Relaxed structures: Ga6AlN3As4

Shear strain was applied to Ga6AlN3As4 between [010] and [001]. The strain is the decrease of the right angle between them, in hundredths of a radian. Indices refer to the conventional cell of the ordered crystal (Imm2). Only the atoms relaxed in the strained cells.

Ga6AlN3As4 (Imm2), relaxed in N12 (VASP):
{"group": "Imm2", "cell": {"a": 3.659, "b": 3.666, "c": 35.397}, "sites": [["Al", "2b", 0, 0.5, 0.4328], ["As", "2a", 0, 0, 0.1151], ["As", "2a", 0, 0, 0.3901], ["As", "2a", 0, 0, 0.805], ["As", "2a", 0, 0, 0.975], ["Ga", "2b", 0, 0.5, 0.0178], ["Ga", "2b", 0, 0.5, 0.1573], ["Ga", "2b", 0, 0.5, 0.2621], ["Ga", "2b", 0, 0.5, 0.5728], ["Ga", "2b", 0, 0.5, 0.7097], ["Ga", "2b", 0, 0.5, 0.8473], ["N", "2a", 0, 0, 0.2347], ["N", "2a", 0, 0, 0.5452], ["N", "2a", 0, 0, 0.6851]]}

Ga6AlN3As4 (Imm2), +1.12% shear strain between [010] and [001], relaxed in r2SCAN (VASP):
{"group": "Cm", "cell": {"a": 35.633, "b": 3.685, "c": 3.688, "beta": 95.3}, "sites": [["Al", "2a", 0.0674, 0.5, 0.5699], ["As", "2a", 0.0249, 0, 0.5201], ["As", "2a", 0.1102, 0.5, 0.1098], ["As", "2a", 0.1951, 0, 0.6955], ["As", "2a", 0.3849, 0.5, 0.381], ["Ga", "2a", 0.1529, 0, 0.1562], ["Ga", "2a", 0.2377, 0.5, 0.7409], ["Ga", "2a", 0.2901, 0, 0.291], ["Ga", "2a", 0.3426, 0.5, 0.8412], ["Ga", "2a", 0.4271, 0, 0.4291], ["Ga", "2a", 0.4823, 0.5, 0.9803], ["N", "2a", 0.2653, 0.5, 0.2665], ["N", "2a", 0.3148, 0, 0.8142], ["N", "2a", 0.4547, 0, 0.9544]]}

Ga6AlN3As4 (Imm2), +1.12% shear strain between [010] and [001], relaxed in PBEsol (VASP):
{"group": "Cm", "cell": {"a": 35.648, "b": 3.675, "c": 3.683, "beta": 95.29}, "sites": [["Al", "2a", 0.4327, 0, 0.4289], ["As", "2a", 0.1153, 0, 0.6192], ["As", "2a", 0.3046, 0.5, 0.3034], ["As", "2a", 0.3896, 0, 0.8889], ["As", "2a", 0.4755, 0.5, 0.4822], ["Ga", "2a", 0.0183, 0, 0.022], ["Ga", "2a", 0.0729, 0.5, 0.5725], ["Ga", "2a", 0.1576, 0, 0.1587], ["Ga", "2a", 0.2097, 0.5, 0.7084], ["Ga", "2a", 0.2617, 0, 0.2576], ["Ga", "2a", 0.3468, 0.5, 0.8425], ["N", "2a", 0.0456, 0.5, 0.0472], ["N", "2a", 0.1852, 0.5, 0.1857], ["N", "2a", 0.2344, 0, 0.7327]]}

Ga6AlN3As4 (Imm2), +1.12% shear strain between [010] and [001], relaxed in N12 (VASP):
{"group": "Cm", "cell": {"a": 35.546, "b": 3.659, "c": 3.666, "beta": 95.28}, "sites": [["Al", "2a", 0.4327, 0, 0.431], ["As", "2a", 0.1151, 0, 0.6182], ["As", "2a", 0.305, 0.5, 0.3015], ["As", "2a", 0.3901, 0, 0.891], ["As", "2a", 0.475, 0.5, 0.4812], ["Ga", "2a", 0.0177, 0, 0.0211], ["Ga", "2a", 0.0728, 0.5, 0.5738], ["Ga", "2a", 0.1574, 0, 0.1576], ["Ga", "2a", 0.2098, 0.5, 0.7093], ["Ga", "2a", 0.2621, 0, 0.2581], ["Ga", "2a", 0.3472, 0.5, 0.8403], ["N", "2a", 0.0452, 0.5, 0.0476], ["N", "2a", 0.1851, 0.5, 0.186], ["N", "2a", 0.2347, 0, 0.7332]]}

Ga6AlN3As4 (Imm2), +2.25% shear strain between [010] and [001], relaxed in r2SCAN (VASP):
{"group": "Cm", "cell": {"a": 35.593, "b": 3.685, "c": 3.688, "beta": 94.66}, "sites": [["Al", "2a", 0.0674, 0.5, 0.5725], ["As", "2a", 0.0249, 0, 0.5154], ["As", "2a", 0.1103, 0.5, 0.1095], ["As", "2a", 0.1951, 0, 0.6962], ["As", "2a", 0.3849, 0.5, 0.3771], ["Ga", "2a", 0.1529, 0, 0.1598], ["Ga", "2a", 0.2377, 0.5, 0.7441], ["Ga", "2a", 0.2901, 0, 0.2917], ["Ga", "2a", 0.3426, 0.5, 0.8397], ["Ga", "2a", 0.4271, 0, 0.4307], ["Ga", "2a", 0.4823, 0.5, 0.9785], ["N", "2a", 0.2653, 0.5, 0.2676], ["N", "2a", 0.3148, 0, 0.8133], ["N", "2a", 0.4548, 0, 0.9538]]}

Ga6AlN3As4 (Imm2), +2.25% shear strain between [010] and [001], relaxed in PBEsol (VASP):
{"group": "Cm", "cell": {"a": 35.608, "b": 3.675, "c": 3.683, "beta": 94.65}, "sites": [["Al", "2a", 0.4328, 0, 0.4251], ["As", "2a", 0.1153, 0, 0.6233], ["As", "2a", 0.3046, 0.5, 0.3016], ["As", "2a", 0.3895, 0, 0.888], ["As", "2a", 0.4755, 0.5, 0.4896], ["Ga", "2a", 0.0183, 0, 0.0266], ["Ga", "2a", 0.0729, 0.5, 0.5725], ["Ga", "2a", 0.1577, 0, 0.1599], ["Ga", "2a", 0.2097, 0.5, 0.7069], ["Ga", "2a", 0.2617, 0, 0.2529], ["Ga", "2a", 0.3468, 0.5, 0.8376], ["N", "2a", 0.0456, 0.5, 0.0493], ["N", "2a", 0.1853, 0.5, 0.186], ["N", "2a", 0.2344, 0, 0.7306]]}

Ga6AlN3As4 (Imm2), +2.25% shear strain between [010] and [001], relaxed in N12 (VASP):
{"group": "Cm", "cell": {"a": 35.506, "b": 3.659, "c": 3.666, "beta": 94.64}, "sites": [["Al", "2a", 0.4327, 0, 0.4283], ["As", "2a", 0.1151, 0, 0.6221], ["As", "2a", 0.305, 0.5, 0.301], ["As", "2a", 0.3901, 0, 0.8914], ["As", "2a", 0.4749, 0.5, 0.486], ["Ga", "2a", 0.0176, 0, 0.0231], ["Ga", "2a", 0.0728, 0.5, 0.5726], ["Ga", "2a", 0.1574, 0, 0.159], ["Ga", "2a", 0.2099, 0.5, 0.7082], ["Ga", "2a", 0.2622, 0, 0.2545], ["Ga", "2a", 0.3472, 0.5, 0.8368], ["N", "2a", 0.0451, 0.5, 0.0483], ["N", "2a", 0.1852, 0.5, 0.1867], ["N", "2a", 0.2348, 0, 0.7319]]}

Ga6AlN3As4 (Imm2), +3.38% shear strain between [010] and [001], relaxed in r2SCAN (VASP):
{"group": "Cm", "cell": {"a": 35.554, "b": 3.685, "c": 3.688, "beta": 94.01}, "sites": [["Al", "2a", 0.0673, 0.5, 0.5749], ["As", "2a", 0.0249, 0, 0.5101], ["As", "2a", 0.1102, 0.5, 0.1091], ["As", "2a", 0.1951, 0, 0.6979], ["As", "2a", 0.3849, 0.5, 0.3731], ["Ga", "2a", 0.1528, 0, 0.1646], ["Ga", "2a", 0.2377, 0.5, 0.7482], ["Ga", "2a", 0.2901, 0, 0.2927], ["Ga", "2a", 0.3426, 0.5, 0.8384], ["Ga", "2a", 0.4271, 0, 0.4309], ["Ga", "2a", 0.4822, 0.5, 0.976], ["N", "2a", 0.2653, 0.5, 0.2693], ["N", "2a", 0.3149, 0, 0.8126], ["N", "2a", 0.4548, 0, 0.9523]]}

Ga6AlN3As4 (Imm2), +3.38% shear strain between [010] and [001], relaxed in PBEsol (VASP):
{"group": "Cm", "cell": {"a": 35.57, "b": 3.675, "c": 3.683, "beta": 94.0}, "sites": [["Al", "2a", 0.4328, 0, 0.4214], ["As", "2a", 0.1153, 0, 0.6273], ["As", "2a", 0.3046, 0.5, 0.3004], ["As", "2a", 0.3895, 0, 0.8873], ["As", "2a", 0.4754, 0.5, 0.4962], ["Ga", "2a", 0.0184, 0, 0.0304], ["Ga", "2a", 0.073, 0.5, 0.5721], ["Ga", "2a", 0.1577, 0, 0.1611], ["Ga", "2a", 0.2097, 0.5, 0.7057], ["Ga", "2a", 0.2617, 0, 0.2486], ["Ga", "2a", 0.3468, 0.5, 0.8332], ["N", "2a", 0.0455, 0.5, 0.0511], ["N", "2a", 0.1853, 0.5, 0.1865], ["N", "2a", 0.2344, 0, 0.7287]]}

Ga6AlN3As4 (Imm2), +3.38% shear strain between [010] and [001], relaxed in N12 (VASP):
{"group": "Cm", "cell": {"a": 35.468, "b": 3.659, "c": 3.666, "beta": 93.99}, "sites": [["Al", "2a", 0.4327, 0, 0.424], ["As", "2a", 0.1152, 0, 0.6269], ["As", "2a", 0.305, 0.5, 0.3], ["As", "2a", 0.39, 0, 0.8901], ["As", "2a", 0.4748, 0.5, 0.4919], ["Ga", "2a", 0.0176, 0, 0.0263], ["Ga", "2a", 0.0729, 0.5, 0.5718], ["Ga", "2a", 0.1575, 0, 0.1612], ["Ga", "2a", 0.2099, 0.5, 0.7071], ["Ga", "2a", 0.2622, 0, 0.2508], ["Ga", "2a", 0.3472, 0.5, 0.8329], ["N", "2a", 0.0451, 0.5, 0.0495], ["N", "2a", 0.1852, 0.5, 0.1873], ["N", "2a", 0.2348, 0, 0.7302]]}
